Crystal record: Tl2TaNbS6 (P4/mmm)

This crystal was modelled from Tl2TaNbO6 (P4/mmm; itself made from KTaO3 by substitution) by replacing O by S.

The geometry is from PBEsol (VASP, 520 eV cutoff) under symmetry constraints. Single-point runs followed with r2SCAN (VASP). Values from the machine-learned potential SevenNet-0 follow a separate relaxation.

Computing times, on virtual CPUs of a shared server
Method | k-points | One run
PBEsol (VASP) | 7×7×4 | 3.1 min on 2 CPUs
r2SCAN (VASP) | 7×7×4 | 5.6 min on 2 CPUs
SevenNet-0 | n/a | under 1 s on 1 CPU
One run is the wall time to compute the 10-atom cell from scratch, at fixed geometry with those k-points, plus any analysis of its bands, orbitals and charges, which differs between methods.

A machine-learned potential finds that this structure, once disturbed, distorts and gains at least 66 meV per atom. The density of states is a broadened average over interpolated bands, and can be 20% or more from the value at the Fermi level itself. The formation energy's elemental references include the S8 molecule.

The crystal is tetragonal, P4/mmm (No. 123), with a = 4.806 Å, c = 9.621 Å. Its sites are S 2f (0, 1/2, 0), 2g (0, 0, 0.251), 2e (0, 1/2, 1/2); Nb 1a (0, 0, 0); Ta 1b (0, 0, 1/2); Tl 2h (1/2, 1/2, 0.249).

Property | PBEsol | SevenNet-0 | r2SCAN
Formation energy (eV/atom) | −0.646 | −0.640 | n/a
Volume per atom (Å³) | 22.22 | 22.80 | n/a
Density of states within 0.4 eV of E_F (states/eV per atom) | 0.34 | n/a | 0.29

It has no band gap in PBEsol, and the states at the Fermi level are mainly S p.

At 0 K, SevenNet-0 finds it unstable, with imaginary vibration at the zone centre (down to 164i cm⁻¹).